Sr2OsGeO6 (Fm-3m)

Sr2OsGeO6 was built from Sr2RuSnO6 (Fm-3m; itself made from SrSnO3 by substitution) by replacing Ru by Pb, then replacing Pb by Hf, then replacing Sn by Ge, then replacing Hf by Os.

How was it computed?
GPAW relaxed the cell in PBE, with GPAW's PBE PAW data sets, plane waves to 800 eV, Gaussian smearing of 0.1 eV. A copy was also relaxed with the machine-learned potential MACE-MPA-0.

Computing times, on virtual CPUs of a shared server
Method | k-points | One run
PBE (GPAW) | 6×6×6 | 3.4 min on 2 CPUs
r2SCAN (VASP) | 6×6×6 | not given
MACE-MPA-0 | n/a | 1.1 s on 1 CPU
One run is the wall time to compute the 10-atom cell from scratch, at fixed geometry with those k-points, plus any analysis of its bands, orbitals and charges, which differs between methods.

A machine-learned potential finds that this structure, once disturbed, distorts and gains at least 15 meV per atom. PBE often misses the gap of magnetic compounds like this one. Bulk Sr2OsGeO6 was computed with parallel spins. At its relaxed geometry under PBE, one antiparallel start ends within 15 meV per magnetic atom, so the true order is left open.

Where are the atoms?
The crystal is cubic (Fm-3m). Its primitive cell in POSCAR format:
Sr2OsGeO6
1.0
0 3.9249 3.9249
3.9249 0 3.9249
3.9249 3.9249 0
O Sr Os Ge
6 2 1 1
Direct
0.7567 0.2433 0.2433
0.2433 0.2433 0.7567
0.2433 0.7567 0.2433
0.2433 0.7567 0.7567
0.7567 0.7567 0.2433
0.7567 0.2433 0.7567
0.25 0.25 0.25
0.75 0.75 0.75
0.5 0.5 0.5
0 0 0

What is known of its stability?
At 0 K, MACE-MPA-0 finds it unstable, with imaginary vibration at the zone centre (down to 146i cm⁻¹).

What does the calculation predict?
Method | Formation energy (eV/atom) | Spin moment per atom (μB) | Volume per atom (Å³) | Bulk modulus (GPa)
PBE | −1.866 | 0.20 | 12.09 | n/a
MACE-MPA-0 | −2.049 | n/a | 12.23 | 158

It has no band gap in PBE, and the states at the Fermi level are mainly Os d. Local-orbital LDA in the program SIESTA disagrees on the spin moment per atom, giving 0.00 μB.